Relaxed structures: RbBrCl2

In RbBrCl2, every Rb atom was replaced by Na, K or Cs. Each began in the structure of RbBrCl2, and the atoms and the lattice relaxed within its symmetry.

RbBrCl2 (P63/mmc), relaxed in PBEsol+D4 (our DFT code):
{"group": "P6_3/mmc", "cell": {"a": 5.227, "c": 14.383}, "sites": [["Br", "2c", "1/3", "2/3", 0.25], ["Cl", "4f", "1/3", "2/3", 0.0838], ["Rb", "2a", 0, 0, 0]]}

RbBrCl2 (P63/mmc), relaxed in rSCAN (GPAW):
{"group": "P6_3/mmc", "cell": {"a": 5.33, "c": 14.566}, "sites": [["Br", "2c", "1/3", "2/3", 0.25], ["Cl", "4f", "1/3", "2/3", 0.0843], ["Rb", "2a", 0, 0, 0]]}

RbBrCl2 (P63/mmc), relaxed in LDA (CP2K):
{"group": "P6_3/mmc", "cell": {"a": 5.225, "c": 13.977}, "sites": [["Br", "2c", "1/3", "2/3", 0.25], ["Cl", "4f", "1/3", "2/3", 0.0774], ["Rb", "2a", 0, 0, 0]]}

NaBrCl2 (P63/mmc), relaxed in PBEsol (VASP):
{"group": "P6_3/mmc", "cell": {"a": 4.343, "c": 14.695}, "sites": [["Br", "2c", "1/3", "2/3", 0.25], ["Cl", "4f", "1/3", "2/3", 0.0873], ["Na", "2a", 0, 0, 0]]}

NaBrCl2 (P63/mmc), relaxed in PBEsol+D4 (our DFT code):
{"group": "P6_3/mmc", "cell": {"a": 4.264, "c": 14.743}, "sites": [["Br", "2c", "1/3", "2/3", 0.25], ["Cl", "4f", "1/3", "2/3", 0.0882], ["Na", "2a", 0, 0, 0]]}

NaBrCl2 (P63/mmc), relaxed in rSCAN (GPAW):
{"group": "P6_3/mmc", "cell": {"a": 4.277, "c": 14.947}, "sites": [["Br", "2c", "1/3", "2/3", 0.25], ["Cl", "4f", "1/3", "2/3", 0.0889], ["Na", "2a", 0, 0, 0]]}

NaBrCl2 (P63/mmc), relaxed in LDA (CP2K):
{"group": "P6_3/mmc", "cell": {"a": 4.191, "c": 14.698}, "sites": [["Br", "2c", "1/3", "2/3", 0.25], ["Cl", "4f", "1/3", "2/3", 0.0861], ["Na", "2a", 0, 0, 0]]}

KBrCl2 (P63/mmc), relaxed in PBEsol (VASP):
{"group": "P6_3/mmc", "cell": {"a": 5.027, "c": 14.463}, "sites": [["Br", "2c", "1/3", "2/3", 0.25], ["Cl", "4f", "1/3", "2/3", 0.0845], ["K", "2a", 0, 0, 0]]}

KBrCl2 (P63/mmc), relaxed in rSCAN (GPAW):
{"group": "P6_3/mmc", "cell": {"a": 4.981, "c": 14.74}, "sites": [["Br", "2c", "1/3", "2/3", 0.25], ["Cl", "4f", "1/3", "2/3", 0.0864], ["K", "2a", 0, 0, 0]]}

KBrCl2 (P63/mmc), relaxed in LDA (CP2K):
{"group": "P6_3/mmc", "cell": {"a": 4.893, "c": 14.25}, "sites": [["Br", "2c", "1/3", "2/3", 0.25], ["Cl", "4f", "1/3", "2/3", 0.0807], ["K", "2a", 0, 0, 0]]}

CsBrCl2 (P63/mmc), relaxed in PBEsol+D4 (our DFT code):
{"group": "P6_3/mmc", "cell": {"a": 5.587, "c": 14.136}, "sites": [["Br", "2c", "1/3", "2/3", 0.25], ["Cl", "4f", "1/3", "2/3", 0.0808], ["Cs", "2a", 0, 0, 0]]}

CsBrCl2 (P63/mmc), relaxed in rSCAN (GPAW):
{"group": "P6_3/mmc", "cell": {"a": 5.733, "c": 14.299}, "sites": [["Br", "2c", "1/3", "2/3", 0.25], ["Cl", "4f", "1/3", "2/3", 0.0812], ["Cs", "2a", 0, 0, 0]]}

CsBrCl2 (P63/mmc), relaxed in LDA (CP2K):
{"group": "P6_3/mmc", "cell": {"a": 5.579, "c": 13.595}, "sites": [["Br", "2c", "1/3", "2/3", 0.25], ["Cl", "4f", "1/3", "2/3", 0.0725], ["Cs", "2a", 0, 0, 0]]}

KBrCl2 (P63/mmc), held on the lattice of RbBrCl2, relaxed in r2SCAN (our DFT code):
{"group": "P6_3/mmc", "cell": {"a": 5.357, "c": 14.563}, "sites": [["Br", "2c", "1/3", "2/3", 0.25], ["Cl", "4f", "1/3", "2/3", 0.0835], ["K", "2a", 0, 0, 0]]}

KBrCl2 (P63/mmc), held on the lattice of RbBrCl2, relaxed in PBEsol (VASP):
{"group": "P6_3/mmc", "cell": {"a": 5.312, "c": 14.372}, "sites": [["Br", "2c", "1/3", "2/3", 0.25], ["Cl", "4f", "1/3", "2/3", 0.0826], ["K", "2a", 0, 0, 0]]}

KBrCl2 (P63/mmc), held on the lattice of RbBrCl2, relaxed in PBEsol+D4 (our DFT code):
{"group": "P6_3/mmc", "cell": {"a": 5.227, "c": 14.383}, "sites": [["Br", "2c", "1/3", "2/3", 0.25], ["Cl", "4f", "1/3", "2/3", 0.0829], ["K", "2a", 0, 0, 0]]}

KBrCl2 (P63/mmc), held on the lattice of RbBrCl2, relaxed in rSCAN (GPAW):
{"group": "P6_3/mmc", "cell": {"a": 5.33, "c": 14.567}, "sites": [["Br", "2c", "1/3", "2/3", 0.25], ["Cl", "4f", "1/3", "2/3", 0.0834], ["K", "2a", 0, 0, 0]]}

KBrCl2 (P63/mmc), held on the lattice of RbBrCl2, relaxed in LDA (CP2K):
{"group": "P6_3/mmc", "cell": {"a": 5.225, "c": 13.976}, "sites": [["Br", "2c", "1/3", "2/3", 0.25], ["Cl", "4f", "1/3", "2/3", 0.0762], ["K", "2a", 0, 0, 0]]}
